Relaxed structures: SnCSi2O8

Hydrostatic pressure was applied to SnCSi2O8. The atoms and the lattice relaxed at each pressure.

SnCSi2O8 (C2), at 2 GPa, relaxed in PBE (VASP):
{"group": "C2", "cell": {"a": 6.415, "b": 6.405, "c": 7.059, "beta": 90.44}, "sites": [["C", "2a", 0, 0.1693, 0], ["O", "4c", 0.012, 0.6977, 0.7621], ["O", "4c", 0.033, 0.29, 0.8378], ["O", "4c", 0.1716, 0.0413, 0.0308], ["O", "4c", 0.235, 0.987, 0.4277], ["Si", "4c", 0.1717, 0.5005, 0.7898], ["Sn", "2b", 0, 0.7977, 0.5]]}

SnCSi2O8 (C2), at 4 GPa, relaxed in PBE (VASP):
{"group": "C2", "cell": {"a": 6.286, "b": 6.309, "c": 7.02, "beta": 90.63}, "sites": [["C", "2a", 0, 0.1647, 0], ["O", "4c", 0.0053, 0.7023, 0.7653], ["O", "4c", 0.0258, 0.2866, 0.8353], ["O", "4c", 0.1762, 0.0363, 0.026], ["O", "4c", 0.2401, 0.9928, 0.4295], ["Si", "4c", 0.1667, 0.5008, 0.7903], ["Sn", "2b", 0, 0.7977, 0.5]]}

SnCSi2O8 (C2), at 6 GPa, relaxed in PBE (VASP):
{"group": "C2", "cell": {"a": 6.186, "b": 6.233, "c": 6.989, "beta": 90.82}, "sites": [["C", "2a", 0, 0.1611, 0], ["O", "4c", 0.0001, 0.7058, 0.7675], ["O", "4c", 0.0201, 0.2839, 0.8335], ["O", "4c", 0.1798, 0.0325, 0.0225], ["O", "4c", 0.2442, 0.9971, 0.4308], ["Si", "4c", 0.1629, 0.501, 0.7908], ["Sn", "2b", 0, 0.7981, 0.5]]}
